Relaxed structures: Sc3NiCu2

Hydrostatic pressure was applied to Sc3NiCu2. The atoms and the lattice relaxed at each pressure.

Sc3NiCu2 (Cmmm), at 2 GPa, relaxed in r2SCAN:
{"group": "Cmmm", "cell": {"a": 4.514, "b": 13.49, "c": 3.188}, "sites": [["Cu", "4j", 0, 0.1666, 0.5], ["Ni", "2c", 0, 0.5, 0.5], ["Sc", "2a", 0, 0, 0], ["Sc", "4i", 0, 0.3375, 0]]}

Sc3NiCu2 (Cmmm), at 2 GPa, relaxed in PBEsol:
{"group": "Cmmm", "cell": {"a": 4.476, "b": 13.37, "c": 3.165}, "sites": [["Cu", "4j", 0, 0.1681, 0.5], ["Ni", "2c", 0, 0.5, 0.5], ["Sc", "2a", 0, 0, 0], ["Sc", "4i", 0, 0.338, 0]]}

Sc3NiCu2 (Cmmm), at 4 GPa, relaxed in r2SCAN:
{"group": "Cmmm", "cell": {"a": 4.487, "b": 13.414, "c": 3.168}, "sites": [["Cu", "4j", 0, 0.1668, 0.5], ["Ni", "2c", 0, 0.5, 0.5], ["Sc", "2a", 0, 0, 0], ["Sc", "4i", 0, 0.3374, 0]]}

Sc3NiCu2 (Cmmm), at 4 GPa, relaxed in PBEsol:
{"group": "Cmmm", "cell": {"a": 4.451, "b": 13.297, "c": 3.146}, "sites": [["Cu", "4j", 0, 0.1683, 0.5], ["Ni", "2c", 0, 0.5, 0.5], ["Sc", "2a", 0, 0, 0], ["Sc", "4i", 0, 0.3379, 0]]}

Sc3NiCu2 (Cmmm), at 6 GPa, relaxed in r2SCAN:
{"group": "Cmmm", "cell": {"a": 4.463, "b": 13.343, "c": 3.151}, "sites": [["Cu", "4j", 0, 0.1669, 0.5], ["Ni", "2c", 0, 0.5, 0.5], ["Sc", "2a", 0, 0, 0], ["Sc", "4i", 0, 0.3374, 0]]}

Sc3NiCu2 (Cmmm), at 6 GPa, relaxed in PBEsol:
{"group": "Cmmm", "cell": {"a": 4.427, "b": 13.229, "c": 3.129}, "sites": [["Cu", "4j", 0, 0.1684, 0.5], ["Ni", "2c", 0, 0.5, 0.5], ["Sc", "2a", 0, 0, 0], ["Sc", "4i", 0, 0.3379, 0]]}

Sc3NiCu2 (Cmmm), at 8 GPa, relaxed in r2SCAN:
{"group": "Cmmm", "cell": {"a": 4.44, "b": 13.276, "c": 3.134}, "sites": [["Cu", "4j", 0, 0.167, 0.5], ["Ni", "2c", 0, 0.5, 0.5], ["Sc", "2a", 0, 0, 0], ["Sc", "4i", 0, 0.3373, 0]]}

Sc3NiCu2 (Cmmm), at 8 GPa, relaxed in PBEsol:
{"group": "Cmmm", "cell": {"a": 4.405, "b": 13.165, "c": 3.113}, "sites": [["Cu", "4j", 0, 0.1685, 0.5], ["Ni", "2c", 0, 0.5, 0.5], ["Sc", "2a", 0, 0, 0], ["Sc", "4i", 0, 0.3378, 0]]}

Sc3NiCu2 (Cmmm), at 8 GPa, relaxed in HSE06:
{"group": "Cmmm", "cell": {"a": 4.473, "b": 13.367, "c": 3.14}, "sites": [["Cu", "4j", 0, 0.1656, 0.5], ["Ni", "2c", 0, 0.5, 0.5], ["Sc", "2a", 0, 0, 0], ["Sc", "4i", 0, 0.3374, 0]]}
